Relaxed structures: Ta2N

A uniaxial stress strained Ta2N along [1-100]. Positive strain is tensile. The atoms and the rest of the lattice relaxed, so that the only stress is the imposed one.

Ta2N (P-31m), relaxed in r2SCAN (our DFT code):
{"group": "P-31m", "cell": {"a": 5.29, "c": 4.932}, "sites": [["N", "1a", 0, 0, 0], ["N", "2d", "1/3", "2/3", 0.5], ["Ta", "6k", 0, 0.3332, 0.2467]]}

Ta2N (P-31m), relaxed in optPBE-vdW (VASP):
{"group": "P-31m", "cell": {"a": 5.33, "c": 4.974}, "sites": [["N", "1a", 0, 0, 0], ["N", "2d", "1/3", "2/3", 0.5], ["Ta", "6k", 0, 0.3332, 0.2465]]}

Ta2N (P-31m), relaxed in r2SCAN+SOC (our DFT code):
{"group": "P-31m", "cell": {"a": 5.288, "c": 4.931}, "sites": [["N", "1a", 0, 0, 0], ["N", "2d", "1/3", "2/3", 0.5], ["Ta", "6k", 0, 0.3332, 0.2467]]}

Ta2N (P-31m), relaxed in HSE06 (our DFT code):
{"group": "P-31m", "cell": {"a": 5.28, "c": 4.919}, "sites": [["N", "1a", 0, 0, 0], ["N", "2d", "1/3", "2/3", 0.5], ["Ta", "6k", 0, 0.3331, 0.2472]]}

Ta2N (P-31m), relaxed in HSE12 (our DFT code):
{"group": "P-31m", "cell": {"a": 5.275, "c": 4.914}, "sites": [["N", "1a", 0, 0, 0], ["N", "2d", "1/3", "2/3", 0.5], ["Ta", "6k", 0, 0.3331, 0.2471]]}

Ta2N (P-31m), -2.4% uniaxial strain along [1-100], relaxed in r2SCAN (our DFT code):
{"group": "C2/m", "cell": {"a": 5.321, "b": 8.943, "c": 4.976, "beta": 90.37}, "sites": [["N", "2a", 0, 0, 0], ["N", "4h", 0, 0.3348, 0.5], ["Ta", "4i", 0.1647, 0.5, 0.2431], ["Ta", "8j", 0.1657, 0.1669, 0.2479]]}

Ta2N (P-31m), -2.4% uniaxial strain along [1-100], relaxed in PBEsol (our DFT code):
{"group": "C2/m", "cell": {"a": 5.293, "b": 8.897, "c": 4.959, "beta": 90.37}, "sites": [["N", "2a", 0, 0, 0], ["N", "4h", 0, 0.3348, 0.5], ["Ta", "4i", 0.1656, 0.5, 0.2437], ["Ta", "8j", 0.1662, 0.167, 0.2484]]}

Ta2N (P-31m), -2.4% uniaxial strain along [1-100], relaxed in optPBE-vdW (VASP):
{"group": "C2/m", "cell": {"a": 5.36, "b": 9.011, "c": 5.021, "beta": 90.36}, "sites": [["N", "2a", 0, 0, 0], ["N", "4h", 0, 0.3348, 0.5], ["Ta", "4i", 0.1654, 0.5, 0.2429], ["Ta", "8j", 0.1661, 0.167, 0.2476]]}

Ta2N (P-31m), -2.4% uniaxial strain along [1-100], relaxed in r2SCAN+SOC (our DFT code):
{"group": "C2/m", "cell": {"a": 5.32, "b": 8.939, "c": 4.973, "beta": 90.36}, "sites": [["N", "2a", 0, 0, 0], ["N", "4h", 0, 0.3348, 0.5], ["Ta", "4i", 0.1648, 0.5, 0.2431], ["Ta", "8j", 0.1656, 0.1669, 0.248]]}

Ta2N (P-31m), -2.4% uniaxial strain along [1-100], relaxed in HSE06 (our DFT code):
{"group": "C2/m", "cell": {"a": 5.312, "b": 8.925, "c": 4.96, "beta": 90.37}, "sites": [["N", "2a", 0, 0, 0], ["N", "4h", 0, 0.3348, 0.5], ["Ta", "4i", 0.1644, 0.5, 0.2439], ["Ta", "8j", 0.1653, 0.1667, 0.2485]]}

Ta2N (P-31m), -2.4% uniaxial strain along [1-100], relaxed in HSE12 (our DFT code):
{"group": "C2/m", "cell": {"a": 5.31, "b": 8.917, "c": 4.952, "beta": 90.38}, "sites": [["N", "2a", 0, 0, 0], ["N", "4h", 0, 0.3348, 0.5], ["Ta", "4i", 0.1638, 0.5, 0.2438], ["Ta", "8j", 0.1649, 0.1665, 0.2486]]}

Ta2N (P-31m), -1.2% uniaxial strain along [1-100], relaxed in r2SCAN (our DFT code):
{"group": "C2/m", "cell": {"a": 5.307, "b": 9.053, "c": 4.952, "beta": 90.2}, "sites": [["N", "2a", 0, 0, 0], ["N", "4h", 0, 0.3341, 0.5], ["Ta", "4i", 0.1655, 0.5, 0.2448], ["Ta", "8j", 0.1659, 0.1667, 0.2473]]}

Ta2N (P-31m), -1.2% uniaxial strain along [1-100], relaxed in PBEsol (our DFT code):
{"group": "C2/m", "cell": {"a": 5.279, "b": 9.007, "c": 4.936, "beta": 90.2}, "sites": [["N", "2a", 0, 0, 0], ["N", "4h", 0, 0.3341, 0.5], ["Ta", "4i", 0.166, 0.5, 0.2454], ["Ta", "8j", 0.1662, 0.1668, 0.2478]]}

Ta2N (P-31m), -1.2% uniaxial strain along [1-100], relaxed in optPBE-vdW (VASP):
{"group": "C2/m", "cell": {"a": 5.345, "b": 9.121, "c": 4.997, "beta": 90.19}, "sites": [["N", "2a", 0, 0, 0], ["N", "4h", 0, 0.3341, 0.5], ["Ta", "4i", 0.1659, 0.5, 0.2447], ["Ta", "8j", 0.1662, 0.1668, 0.247]]}

Ta2N (P-31m), -1.2% uniaxial strain along [1-100], relaxed in r2SCAN+SOC (our DFT code):
{"group": "C2/m", "cell": {"a": 5.305, "b": 9.049, "c": 4.951, "beta": 90.19}, "sites": [["N", "2a", 0, 0, 0], ["N", "4h", 0, 0.3341, 0.5], ["Ta", "4i", 0.1655, 0.5, 0.2448], ["Ta", "8j", 0.166, 0.1667, 0.2473]]}

Ta2N (P-31m), -1.2% uniaxial strain along [1-100], relaxed in HSE06 (our DFT code):
{"group": "C2/m", "cell": {"a": 5.298, "b": 9.035, "c": 4.937, "beta": 90.21}, "sites": [["N", "2a", 0, 0, 0], ["N", "4h", 0, 0.3341, 0.5], ["Ta", "4i", 0.1653, 0.5, 0.2454], ["Ta", "8j", 0.1657, 0.1665, 0.2479]]}

Ta2N (P-31m), -1.2% uniaxial strain along [1-100], relaxed in HSE12 (our DFT code):
{"group": "C2/m", "cell": {"a": 5.293, "b": 9.027, "c": 4.931, "beta": 90.2}, "sites": [["N", "2a", 0, 0, 0], ["N", "4h", 0, 0.3341, 0.5], ["Ta", "4i", 0.1651, 0.5, 0.2454], ["Ta", "8j", 0.1656, 0.1665, 0.2479]]}

Ta2N (P-31m), +1.2% uniaxial strain along [1-100], relaxed in r2SCAN (our DFT code):
{"group": "C2/m", "cell": {"a": 5.272, "b": 9.273, "c": 4.916, "beta": 90.2}, "sites": [["N", "2a", 0, 0, 0], ["N", "4h", 0, 0.3325, 0.5], ["Ta", "4i", 0.1683, 0.5, 0.7515], ["Ta", "8j", 0.1675, 0.1666, 0.7538]]}

Ta2N (P-31m), +1.2% uniaxial strain along [1-100], relaxed in PBEsol (our DFT code):
{"group": "C2/m", "cell": {"a": 5.247, "b": 9.225, "c": 4.896, "beta": 90.18}, "sites": [["N", "2a", 0, 0, 0], ["N", "4h", 0, 0.3326, 0.5], ["Ta", "4i", 0.1677, 0.5, 0.7511], ["Ta", "8j", 0.1671, 0.1664, 0.7532]]}

Ta2N (P-31m), +1.2% uniaxial strain along [1-100], relaxed in optPBE-vdW (VASP):
{"group": "C2/m", "cell": {"a": 5.314, "b": 9.343, "c": 4.956, "beta": 90.18}, "sites": [["N", "2a", 0, 0, 0], ["N", "4h", 0, 0.3326, 0.5], ["Ta", "4i", 0.1678, 0.5, 0.7519], ["Ta", "8j", 0.1672, 0.1665, 0.754]]}

Ta2N (P-31m), +1.2% uniaxial strain along [1-100], relaxed in r2SCAN+SOC (our DFT code):
{"group": "C2/m", "cell": {"a": 5.27, "b": 9.268, "c": 4.914, "beta": 90.19}, "sites": [["N", "2a", 0, 0, 0], ["N", "4h", 0, 0.3325, 0.5], ["Ta", "4i", 0.1682, 0.5, 0.7515], ["Ta", "8j", 0.1675, 0.1666, 0.7539]]}

Ta2N (P-31m), +1.2% uniaxial strain along [1-100], relaxed in HSE06 (our DFT code):
{"group": "C2/m", "cell": {"a": 5.261, "b": 9.255, "c": 4.906, "beta": 90.21}, "sites": [["N", "2a", 0, 0, 0], ["N", "4h", 0, 0.3325, 0.5], ["Ta", "4i", 0.1688, 0.5, 0.751], ["Ta", "8j", 0.1677, 0.1666, 0.7535]]}

Ta2N (P-31m), +1.2% uniaxial strain along [1-100], relaxed in HSE12 (our DFT code):
{"group": "C2/m", "cell": {"a": 5.255, "b": 9.246, "c": 4.901, "beta": 90.22}, "sites": [["N", "2a", 0, 0, 0], ["N", "4h", 0, 0.3324, 0.5], ["Ta", "4i", 0.1691, 0.5, 0.7509], ["Ta", "8j", 0.1679, 0.1667, 0.7536]]}

Ta2N (P-31m), +2.4% uniaxial strain along [1-100], relaxed in r2SCAN (our DFT code):
{"group": "C2/m", "cell": {"a": 5.255, "b": 9.383, "c": 4.901, "beta": 90.34}, "sites": [["N", "2a", 0, 0, 0], ["N", "4h", 0, 0.3318, 0.5], ["Ta", "4i", 0.1693, 0.5, 0.7502], ["Ta", "8j", 0.1683, 0.1665, 0.7542]]}

Ta2N (P-31m), +2.4% uniaxial strain along [1-100], relaxed in PBEsol (our DFT code):
{"group": "C2/m", "cell": {"a": 5.228, "b": 9.335, "c": 4.882, "beta": 90.32}, "sites": [["N", "2a", 0, 0, 0], ["N", "4h", 0, 0.3319, 0.5], ["Ta", "4i", 0.1683, 0.5, 0.7498], ["Ta", "8j", 0.1676, 0.1663, 0.7536]]}

Ta2N (P-31m), +2.4% uniaxial strain along [1-100], relaxed in optPBE-vdW (VASP):
{"group": "C2/m", "cell": {"a": 5.296, "b": 9.454, "c": 4.941, "beta": 90.32}, "sites": [["N", "2a", 0, 0, 0], ["N", "4h", 0, 0.3319, 0.5], ["Ta", "4i", 0.1685, 0.5, 0.7507], ["Ta", "8j", 0.1678, 0.1664, 0.7544]]}

Ta2N (P-31m), +2.4% uniaxial strain along [1-100], relaxed in r2SCAN+SOC (our DFT code):
{"group": "C2/m", "cell": {"a": 5.252, "b": 9.378, "c": 4.9, "beta": 90.34}, "sites": [["N", "2a", 0, 0, 0], ["N", "4h", 0, 0.3317, 0.5], ["Ta", "4i", 0.1692, 0.5, 0.7502], ["Ta", "8j", 0.1684, 0.1665, 0.7543]]}

Ta2N (P-31m), +2.4% uniaxial strain along [1-100], relaxed in HSE06 (our DFT code):
{"group": "C2/m", "cell": {"a": 5.244, "b": 9.364, "c": 4.892, "beta": 90.34}, "sites": [["N", "2a", 0, 0, 0], ["N", "4h", 0, 0.3318, 0.5], ["Ta", "4i", 0.1698, 0.5, 0.7499], ["Ta", "8j", 0.1685, 0.1666, 0.7538]]}

Ta2N (P-31m), +2.4% uniaxial strain along [1-100], relaxed in HSE12 (our DFT code):
{"group": "C2/m", "cell": {"a": 5.238, "b": 9.356, "c": 4.888, "beta": 90.36}, "sites": [["N", "2a", 0, 0, 0], ["N", "4h", 0, 0.3317, 0.5], ["Ta", "4i", 0.1702, 0.5, 0.7498], ["Ta", "8j", 0.1688, 0.1667, 0.7539]]}

Ta2N (P-31m), +2.4% uniaxial strain along [1-100], other dimensions held, relaxed in r2SCAN (our DFT code):
{"group": "C2/m", "cell": {"a": 5.29, "b": 9.383, "c": 4.932, "beta": 90.0}, "sites": [["N", "2a", 0, 0, 0], ["N", "4h", 0, 0.3322, 0.5], ["Ta", "4i", 0.169, 0.5, 0.249], ["Ta", "8j", 0.1675, 0.1665, 0.2464]]}

Ta2N (P-31m), +2.4% uniaxial strain along [1-100], other dimensions held, relaxed in PBEsol (our DFT code):
{"group": "C2/m", "cell": {"a": 5.263, "b": 9.335, "c": 4.914, "beta": 90.0}, "sites": [["N", "2a", 0, 0, 0], ["N", "4h", 0, 0.3323, 0.5], ["Ta", "4i", 0.1682, 0.5, 0.2495], ["Ta", "8j", 0.1669, 0.1664, 0.247]]}

Ta2N (P-31m), +2.4% uniaxial strain along [1-100], other dimensions held, relaxed in optPBE-vdW (VASP):
{"group": "C2/m", "cell": {"a": 5.33, "b": 9.454, "c": 4.974, "beta": 90.0}, "sites": [["N", "2a", 0, 0, 0], ["N", "4h", 0, 0.3323, 0.5], ["Ta", "4i", 0.1684, 0.5, 0.2486], ["Ta", "8j", 0.1671, 0.1664, 0.2462]]}

Ta2N (P-31m), +2.4% uniaxial strain along [1-100], other dimensions held, relaxed in r2SCAN+SOC (our DFT code):
{"group": "C2/m", "cell": {"a": 5.288, "b": 9.378, "c": 4.931, "beta": 90.0}, "sites": [["N", "2a", 0, 0, 0], ["N", "4h", 0, 0.3322, 0.5], ["Ta", "4i", 0.1689, 0.5, 0.2491], ["Ta", "8j", 0.1676, 0.1665, 0.2463]]}

Ta2N (P-31m), +2.4% uniaxial strain along [1-100], other dimensions held, relaxed in HSE06 (our DFT code):
{"group": "C2/m", "cell": {"a": 5.28, "b": 9.364, "c": 4.92, "beta": 90.0}, "sites": [["N", "2a", 0, 0, 0], ["N", "4h", 0, 0.3322, 0.5], ["Ta", "4i", 0.1695, 0.5, 0.2495], ["Ta", "8j", 0.1678, 0.1666, 0.2467]]}

Ta2N (P-31m), +2.4% uniaxial strain along [1-100], other dimensions held, relaxed in HSE12 (our DFT code):
{"group": "C2/m", "cell": {"a": 5.275, "b": 9.356, "c": 4.915, "beta": 90.0}, "sites": [["N", "2a", 0, 0, 0], ["N", "4h", 0, 0.3322, 0.5], ["Ta", "4i", 0.1698, 0.5, 0.2495], ["Ta", "8j", 0.168, 0.1667, 0.2466]]}
